Relaxed structures: Ta2O5

The amount of P in Ta2O5 was varied, by putting it in place of one O atom (site 1 of 3) in cells of 28, 14 and 7 atoms. In each cell the atoms and the lattice relaxed.

P substituting for O (site 1 of 3) in Ta2O5 (Cmmm), 10% P, spin-polarized, relaxed in PBE (Quantum ESPRESSO):
14
Lattice="-3.7637 3.9499 0.0397 -3.7637 -3.9499 0.0397 1.9146 0 6.6183" pbc="T T T"
O -0.946 -0.205 0.843
O -4.709 0.205 0.883
O -2.68 1.975 1.251
Ta -6.584 -0.004 1.528
Ta -2.82 0.004 1.488
O -2.971 -1.975 1.684
O -2.799 0.292 3.346
O -2.799 3.658 3.346
P -3.712 -1.975 5.148
O -1.68 1.975 5.223
Ta 0.943 -0.217 5.26
Ta -2.82 0.217 5.3
O -0.975 -0.462 5.772
O -4.739 0.462 5.812

P substituting for O (site 1 of 3) in Ta2O5 (Cmmm), 20% P, spin-polarized, relaxed in PBE (Quantum ESPRESSO):
7
Lattice="3.8446 0 -0.0299 0 3.8279 0 -1.85 0 9.302" pbc="T T T"
O 2.901 0 2.189
O 0.978 1.914 2.213
Ta 0.981 0 2.596
O 0.996 0 4.494
Ta 1.011 0 6.415
O -0.91 0 6.593
P 1.023 1.914 7.952
